Relaxed structures: TaNbN2

Superlattices of TaNbN2 and VNbN2 were built with (10-10) interfaces. Each has n planes of Ta and then n of V, and n was varied. Each stands free: its atoms and lattice relaxed, so the two kinds of layer share one in-plane lattice. The two pure crystals are given unstrained, in the same structure.

TaVNb2N4 (Pmm2), 2 + 2 superlattice, relaxed in LDA (Quantum ESPRESSO):
{"group": "Pmm2", "cell": {"a": 2.874, "b": 5.58, "c": 9.917}, "sites": [["N", "2g", 0, 0.254, 0.6663], ["N", "2g", 0, 0.2641, 0.1673], ["N", "2h", 0.5, 0.2562, 0.9219], ["N", "2h", 0.5, 0.2592, 0.4111], ["Nb", "1a", 0, 0, 0.3315], ["Nb", "1a", 0, 0, 0.8353], ["Nb", "1c", 0.5, 0, 0.0855], ["Nb", "1c", 0.5, 0, 0.5815], ["Ta", "1b", 0, 0.5, 0.8379], ["Ta", "1d", 0.5, 0.5, 0.5774], ["V", "1b", 0, 0.5, 0.3283], ["V", "1d", 0.5, 0.5, 0.0894]]}

VNbN2 (P-6m2), relaxed in LDA (Quantum ESPRESSO):
{"group": "P-6m2", "cell": {"a": 2.819, "c": 5.448}, "sites": [["N", "2h", "1/3", "2/3", 0.2665], ["Nb", "1a", 0, 0, 0], ["V", "1b", 0, 0, 0.5]]}
